Relaxed structures: ZrTiB4

In ZrTiB4, every Ti atom was replaced by Nb or Ta. Each began in the structure of ZrTiB4, and the atoms and the lattice relaxed within its symmetry.

ZrTiB4 (Immm), relaxed in r2SCAN (our DFT code):
{"group": "Immm", "cell": {"a": 3.101, "b": 5.367, "c": 6.827}, "sites": [["B", "8l", 0, 0.3336, 0.2476], ["Ti", "2c", 0, 0, 0.5], ["Zr", "2a", 0, 0, 0]]}

ZrTiB4 (Immm), relaxed in PBEsol (our DFT code):
{"group": "Immm", "cell": {"a": 3.091, "b": 5.35, "c": 6.742}, "sites": [["B", "8l", 0, 0.3336, 0.2474], ["Ti", "2c", 0, 0, 0.5], ["Zr", "2a", 0, 0, 0]]}

ZrTiB4 (Immm), relaxed in LDA (GPAW):
{"group": "Immm", "cell": {"a": 3.066, "b": 5.307, "c": 6.691}, "sites": [["B", "8l", 0, 0.3336, 0.2475], ["Ti", "2c", 0, 0, 0.5], ["Zr", "2a", 0, 0, 0]]}

ZrTiB4 (Immm), relaxed in MS-B86bl (VASP):
{"group": "Immm", "cell": {"a": 3.106, "b": 5.375, "c": 6.839}, "sites": [["B", "8l", 0, 0.3336, 0.2478], ["Ti", "2c", 0, 0, 0.5], ["Zr", "2a", 0, 0, 0]]}

ZrTiB4 (Immm), relaxed in optB88-vdW (SIESTA):
{"group": "Immm", "cell": {"a": 3.117, "b": 5.396, "c": 6.841}, "sites": [["B", "8l", 0, 0.3337, 0.2476], ["Ti", "2c", 0, 0, 0.5], ["Zr", "2a", 0, 0, 0]]}

ZrNbB4 (Immm), relaxed in r2SCAN (our DFT code):
{"group": "Immm", "cell": {"a": 3.137, "b": 5.418, "c": 6.869}, "sites": [["B", "8l", 0, 0.3338, 0.2492], ["Nb", "2c", 0, 0, 0.5], ["Zr", "2a", 0, 0, 0]]}

ZrTaB4 (Immm), relaxed in PBEsol (our DFT code):
{"group": "Immm", "cell": {"a": 3.123, "b": 5.4, "c": 6.757}, "sites": [["B", "8l", 0, 0.3336, 0.249], ["Ta", "2c", 0, 0, 0.5], ["Zr", "2a", 0, 0, 0]]}

ZrTaB4 (Immm), relaxed in LDA (GPAW):
{"group": "Immm", "cell": {"a": 3.098, "b": 5.357, "c": 6.714}, "sites": [["B", "8l", 0, 0.3336, 0.2491], ["Ta", "2c", 0, 0, 0.5], ["Zr", "2a", 0, 0, 0]]}

ZrTaB4 (Immm), relaxed in MS-B86bl (VASP):
{"group": "Immm", "cell": {"a": 3.13, "b": 5.409, "c": 6.846}, "sites": [["B", "8l", 0, 0.3337, 0.2494], ["Ta", "2c", 0, 0, 0.5], ["Zr", "2a", 0, 0, 0]]}

ZrTaB4 (Immm), relaxed in optB88-vdW (SIESTA):
{"group": "Immm", "cell": {"a": 3.147, "b": 5.439, "c": 6.862}, "sites": [["B", "8l", 0, 0.3337, 0.2492], ["Ta", "2c", 0, 0, 0.5], ["Zr", "2a", 0, 0, 0]]}
